Relaxed structures: CuTiZrS4

One point defect at a time was put into CuTiZrS4: Ti vacancy; Cu vacancy. The perfect cell has 28 atoms. Its lattice was held, and the atoms relaxed.

CuTiZrS4 (Imma), relaxed in r2SCAN:
{"group": "Imma", "cell": {"a": 7.134, "b": 7.306, "c": 10.188}, "sites": [["Cu", "4e", 0, 0.25, 0.6305], ["S", "8h", 0, 0.0138, 0.2516], ["S", "8i", 0.2489, 0.25, 0.4924], ["Ti", "4c", 0.25, 0.25, 0.25], ["Zr", "4a", 0, 0, 0]]}

CuTiZrS4 (Imma), relaxed in PBEsol:
{"group": "Imma", "cell": {"a": 7.059, "b": 7.218, "c": 10.067}, "sites": [["Cu", "4e", 0, 0.25, 0.6305], ["S", "8h", 0, 0.0132, 0.2529], ["S", "8i", 0.247, 0.25, 0.4927], ["Ti", "4c", 0.25, 0.25, 0.25], ["Zr", "4a", 0, 0, 0]]}

CuTiZrS4 (Imma), relaxed in r2SCAN+D3(BJ)-ATM:
{"group": "Imma", "cell": {"a": 7.097, "b": 7.282, "c": 10.144}, "sites": [["Cu", "4e", 0, 0.25, 0.6311], ["S", "8h", 0, 0.0136, 0.2519], ["S", "8i", 0.2482, 0.25, 0.4927], ["Ti", "4c", 0.25, 0.25, 0.25], ["Zr", "4a", 0, 0, 0]]}

A neutral Ti vacancy in CuTiZrS4 (Imma), 28-atom cell, relaxed in r2SCAN:
{"group": "P2/m", "cell": {"a": 7.134, "b": 7.306, "c": 10.188, "beta": 90.0}, "sites": [["Cu", "2m", 0.2483, 0, 0.6136], ["Cu", "2n", 0.2349, 0.5, 0.8836], ["S", "2m", 0.0034, 0, 0.2447], ["S", "2m", 0.4971, 0, 0.2591], ["S", "2n", 0.007, 0.5, 0.2615], ["S", "2n", 0.4907, 0.5, 0.7413], ["S", "4o", 0.2394, 0.2357, 0.998], ["S", "4o", 0.2492, 0.2691, 0.4988], ["Ti", "1a", 0, 0, 0], ["Ti", "1f", 0, 0.5, 0.5], ["Ti", "1h", 0.5, 0.5, 0.5], ["Zr", "4o", 0.2614, 0.2445, 0.2361]]}

A neutral Ti vacancy in CuTiZrS4 (Imma), 28-atom cell, relaxed in PBEsol:
{"group": "P2/m", "cell": {"a": 7.059, "b": 7.218, "c": 10.067, "beta": 90.0}, "sites": [["Cu", "2m", 0.2487, 0, 0.614], ["Cu", "2n", 0.2372, 0.5, 0.8848], ["S", "2m", 0.0013, 0, 0.2457], ["S", "2m", 0.499, 0, 0.2568], ["S", "2n", 0.004, 0.5, 0.2604], ["S", "2n", 0.4889, 0.5, 0.7417], ["S", "4o", 0.2413, 0.2343, 0.9967], ["S", "4o", 0.2493, 0.2675, 0.4997], ["Ti", "1a", 0, 0, 0], ["Ti", "1f", 0, 0.5, 0.5], ["Ti", "1h", 0.5, 0.5, 0.5], ["Zr", "4o", 0.2599, 0.2454, 0.2375]]}

A neutral Ti vacancy in CuTiZrS4 (Imma), 28-atom cell, relaxed in r2SCAN+D3(BJ)-ATM:
{"group": "P2/m", "cell": {"a": 7.097, "b": 7.282, "c": 10.144, "beta": 90.0}, "sites": [["Cu", "2m", 0.2474, 0, 0.6131], ["Cu", "2n", 0.2349, 0.5, 0.8844], ["S", "2m", 0.0035, 0, 0.2452], ["S", "2m", 0.4991, 0, 0.258], ["S", "2n", 0.0068, 0.5, 0.261], ["S", "2n", 0.4893, 0.5, 0.7415], ["S", "4o", 0.2408, 0.2349, 0.997], ["S", "4o", 0.2492, 0.2685, 0.4988], ["Ti", "1a", 0, 0, 0], ["Ti", "1f", 0, 0.5, 0.5], ["Ti", "1h", 0.5, 0.5, 0.5], ["Zr", "4o", 0.2621, 0.2446, 0.2358]]}

A neutral Cu vacancy in CuTiZrS4 (Imma), 28-atom cell, relaxed in r2SCAN:
27
Lattice="-7.134 0 0 0 -7.3056 0 0 0 10.1884" pbc="T T T"
Zr 0 -7.265 0.019
Zr 0 -3.694 0.019
S -5.358 -1.826 0.074
S -1.776 -1.826 0.074
S -3.567 -3.535 2.528
S -3.567 -0.118 2.528
S 0 -3.53 2.571
Ti -5.289 -1.826 2.551
Ti -1.845 -1.826 2.551
S 0 -0.122 2.571
Cu 0 -5.479 3.753
S -5.352 -1.826 5.024
S -1.782 -1.826 5.024
Zr -3.567 -7.299 5.054
Zr -3.567 -3.659 5.054
S -5.363 -5.479 5.178
S -1.771 -5.479 5.178
Cu 0 -1.826 6.429
S -3.567 -7.208 7.642
S 0 -7.202 7.629
S -3.567 -3.751 7.642
S 0 -3.756 7.629
Ti -5.346 -5.479 7.667
Ti -1.788 -5.479 7.667
Cu -3.567 -1.826 8.864
S -5.336 -5.479 10.101
S -1.798 -5.479 10.101

A neutral Cu vacancy in CuTiZrS4 (Imma), 28-atom cell, relaxed in PBEsol:
27
Lattice="-7.0587 0 0 0 -7.2183 0 0 0 10.0666" pbc="T T T"
Zr 0 -7.175 0.029
Zr 0 -3.653 0.029
S -5.291 -1.805 0.063
S -1.767 -1.805 0.063
S -3.529 -3.516 2.467
Ti -5.228 -1.805 2.513
Ti -1.83 -1.805 2.513
S -3.529 -0.094 2.467
S 0 -3.487 2.562
S 0 -0.122 2.562
Cu 0 -5.414 3.711
Zr -3.529 -7.21 4.979
Zr -3.529 -3.618 4.979
S -5.306 -1.805 4.963
S -1.752 -1.805 4.963
S -5.322 -5.414 5.12
S -1.737 -5.414 5.12
Cu 0 -1.805 6.35
S 0 -7.121 7.534
S 0 -3.707 7.534
S -3.529 -7.129 7.556
Ti -5.286 -5.414 7.584
Ti -1.772 -5.414 7.584
S -3.529 -3.698 7.556
Cu -3.529 -1.805 8.752
S -5.252 -5.414 10
S -1.806 -5.414 10

A neutral Cu vacancy in CuTiZrS4 (Imma), 28-atom cell, relaxed in r2SCAN+D3(BJ)-ATM:
27
Lattice="-7.0969 0 0 0 -7.2822 0 0 0 10.1441" pbc="T T T"
Zr 0 -7.239 0.023
Zr 0 -3.684 0.023
S -5.327 -1.821 0.069
S -1.77 -1.821 0.069
S -3.548 -3.535 2.504
Ti -5.261 -1.821 2.535
Ti -1.836 -1.821 2.535
S -3.548 -0.106 2.504
S 0 -3.519 2.567
S 0 -0.122 2.567
Cu 0 -5.462 3.733
Zr -3.548 -7.275 5.025
Zr -3.548 -3.649 5.025
S -5.328 -1.821 5.003
S -1.769 -1.821 5.003
S -5.341 -5.462 5.157
S -1.756 -5.462 5.157
Cu 0 -1.821 6.406
S -3.548 -7.188 7.609
S 0 -7.181 7.596
Ti -5.316 -5.462 7.639
Ti -1.781 -5.462 7.639
S -3.548 -3.736 7.609
S 0 -3.743 7.596
Cu -3.548 -1.821 8.818
S -5.295 -5.462 10.069
S -1.802 -5.462 10.069
